Relaxed structures: Ti4AlGeC2

One point defect at a time was put into Ti4AlGeC2: Al vacancy; Al-on-Ti antisite (site 1 of 2); Ge vacancy. The perfect cell has 32 atoms. Its lattice was held, and the atoms relaxed.

A neutral Al vacancy in Ti4AlGeC2 (P-6m2), 32-atom cell, relaxed in r2SCAN (VASP):
{"group": "P-6m2", "cell": {"a": 6.143, "c": 13.316}, "sites": [["Al", "3j", 0.503, 0.0061, 0], ["C", "2i", "2/3", "1/3", 0.2556], ["C", "6n", 0.1666, 0.3333, 0.2541], ["Ge", "1d", "1/3", "2/3", 0.5], ["Ge", "3k", 0.3309, 0.1654, 0.5], ["Ti", "2g", 0, 0, 0.3415], ["Ti", "2h", "1/3", "2/3", 0.1687], ["Ti", "6n", 0.001, 0.5005, 0.3423], ["Ti", "6n", 0.3378, 0.1689, 0.1698]]}

A neutral Al vacancy in Ti4AlGeC2 (P-6m2), 32-atom cell, relaxed in PBEsol (VASP):
{"group": "P-6m2", "cell": {"a": 6.094, "c": 13.253}, "sites": [["Al", "3j", 0.1667, 0.3333, 0], ["C", "2h", "1/3", "2/3", 0.2551], ["C", "6n", 0.3337, 0.1668, 0.2541], ["Ge", "1b", 0, 0, 0.5], ["Ge", "3k", 0.5009, 0.0017, 0.5], ["Ti", "2g", 0, 0, 0.1693], ["Ti", "2i", "2/3", "1/3", 0.3415], ["Ti", "6n", 0.0031, 0.5016, 0.1698], ["Ti", "6n", 0.1663, 0.3327, 0.3419]]}

A neutral Al-on-Ti antisite (site 1 of 2) in Ti4AlGeC2 (P-6m2), 32-atom cell, relaxed in r2SCAN (VASP):
{"group": "P3m1", "cell": {"a": 6.143, "c": 13.316}, "sites": [["Al", "1a", 0, 0, 0.9992], ["Al", "1b", "1/3", "2/3", 0.8278], ["Al", "3d", 0.5001, 0.0002, 0.0006], ["C", "1c", "2/3", "1/3", 0.2564], ["C", "1c", "2/3", "1/3", 0.7445], ["C", "3d", 0.1649, 0.3299, 0.7431], ["C", "3d", 0.1665, 0.3329, 0.2561], ["Ge", "1b", "1/3", "2/3", 0.5002], ["Ge", "3d", 0.3325, 0.1662, 0.5005], ["Ti", "1a", 0, 0, 0.3427], ["Ti", "1a", 0, 0, 0.656], ["Ti", "1b", "1/3", "2/3", 0.1713], ["Ti", "3d", 0.0014, 0.5007, 0.6578], ["Ti", "3d", 0.3331, 0.1666, 0.1694], ["Ti", "3d", 0.3333, 0.1667, 0.8302], ["Ti", "3d", 0.5002, 0.0004, 0.3429]]}

A neutral Al-on-Ti antisite (site 1 of 2) in Ti4AlGeC2 (P-6m2), 32-atom cell, relaxed in PBEsol (VASP):
{"group": "P3m1", "cell": {"a": 6.094, "c": 13.253}, "sites": [["Al", "1a", 0, 0, 0.9992], ["Al", "1b", "1/3", "2/3", 0.8282], ["Al", "3d", 0.501, 0.002, 0.0009], ["C", "1c", "2/3", "1/3", 0.2562], ["C", "1c", "2/3", "1/3", 0.7444], ["C", "3d", 0.1647, 0.3294, 0.7431], ["C", "3d", 0.1665, 0.3329, 0.256], ["Ge", "1b", "1/3", "2/3", 0.5002], ["Ge", "3d", 0.3326, 0.1663, 0.5005], ["Ti", "1a", 0, 0, 0.3425], ["Ti", "1a", 0, 0, 0.6559], ["Ti", "1b", "1/3", "2/3", 0.1716], ["Ti", "3d", 0.0013, 0.5006, 0.658], ["Ti", "3d", 0.333, 0.1665, 0.17], ["Ti", "3d", 0.3331, 0.1665, 0.8296], ["Ti", "3d", 0.5002, 0.0005, 0.3426]]}

A neutral Ge vacancy in Ti4AlGeC2 (P-6m2), 32-atom cell, relaxed in r2SCAN (VASP):
{"group": "P-6m2", "cell": {"a": 6.143, "c": 13.316}, "sites": [["Al", "1e", "2/3", "1/3", 0], ["Al", "3j", 0.1669, 0.3338, 0], ["C", "2h", "1/3", "2/3", 0.2589], ["C", "6n", 0.3344, 0.1672, 0.2589], ["Ge", "3k", 0.0145, 0.5072, 0.5], ["Ti", "2g", 0, 0, 0.1721], ["Ti", "2i", "2/3", "1/3", 0.346], ["Ti", "6n", 0.1668, 0.3336, 0.3435], ["Ti", "6n", 0.5004, 0.0008, 0.1715]]}

A neutral Ge vacancy in Ti4AlGeC2 (P-6m2), 32-atom cell, relaxed in PBEsol (VASP):
{"group": "P-6m2", "cell": {"a": 6.094, "c": 13.253}, "sites": [["Al", "1e", "2/3", "1/3", 0], ["Al", "3j", 0.1669, 0.3338, 0], ["C", "2h", "1/3", "2/3", 0.2586], ["C", "6n", 0.3341, 0.1671, 0.2586], ["Ge", "3k", 0.0127, 0.5063, 0.5], ["Ti", "2g", 0, 0, 0.1725], ["Ti", "2i", "2/3", "1/3", 0.3454], ["Ti", "6n", 0.1669, 0.3339, 0.3434], ["Ti", "6n", 0.5003, 0.0006, 0.172]]}
